Relaxed structures: Rh2P

In Rh2P, every P atom was replaced by Sb or Bi. Each began in the structure of Rh2P, and the atoms and the lattice relaxed within its symmetry.

Rh2P (Fm-3m), relaxed in LDA (GPAW):
{"group": "Fm-3m", "cell": {"a": 5.464}, "sites": [["P", "4a", 0, 0, 0], ["Rh", "8c", 0.25, 0.25, 0.25]]}

Rh2P (Fm-3m), relaxed in rSCAN (GPAW):
{"group": "Fm-3m", "cell": {"a": 5.531}, "sites": [["P", "4a", 0, 0, 0], ["Rh", "8c", 0.25, 0.25, 0.25]]}

Rh2P (Fm-3m), relaxed in vdW-DF-cx (SIESTA):
{"group": "Fm-3m", "cell": {"a": 5.519}, "sites": [["P", "4a", 0, 0, 0], ["Rh", "8c", 0.25, 0.25, 0.25]]}

Rh2Sb (Fm-3m), relaxed in vdW-DF-cx (SIESTA):
{"group": "Fm-3m", "cell": {"a": 6.034}, "sites": [["Rh", "8c", 0.25, 0.25, 0.25], ["Sb", "4a", 0, 0, 0]]}

Rh2Bi (Fm-3m), relaxed in r2SCAN (VASP):
{"group": "Fm-3m", "cell": {"a": 6.165}, "sites": [["Bi", "4a", 0, 0, 0], ["Rh", "8c", 0.25, 0.25, 0.25]]}

Rh2Bi (Fm-3m), relaxed in PBEsol (VASP):
{"group": "Fm-3m", "cell": {"a": 6.123}, "sites": [["Bi", "4a", 0, 0, 0], ["Rh", "8c", 0.25, 0.25, 0.25]]}

Rh2Bi (Fm-3m), relaxed in LDA (GPAW):
{"group": "Fm-3m", "cell": {"a": 6.083}, "sites": [["Bi", "4a", 0, 0, 0], ["Rh", "8c", 0.25, 0.25, 0.25]]}

Rh2Bi (Fm-3m), relaxed in rSCAN (GPAW):
{"group": "Fm-3m", "cell": {"a": 6.18}, "sites": [["Bi", "4a", 0, 0, 0], ["Rh", "8c", 0.25, 0.25, 0.25]]}

Rh2Bi (Fm-3m), relaxed in vdW-DF-cx (SIESTA):
{"group": "Fm-3m", "cell": {"a": 6.203}, "sites": [["Bi", "4a", 0, 0, 0], ["Rh", "8c", 0.25, 0.25, 0.25]]}
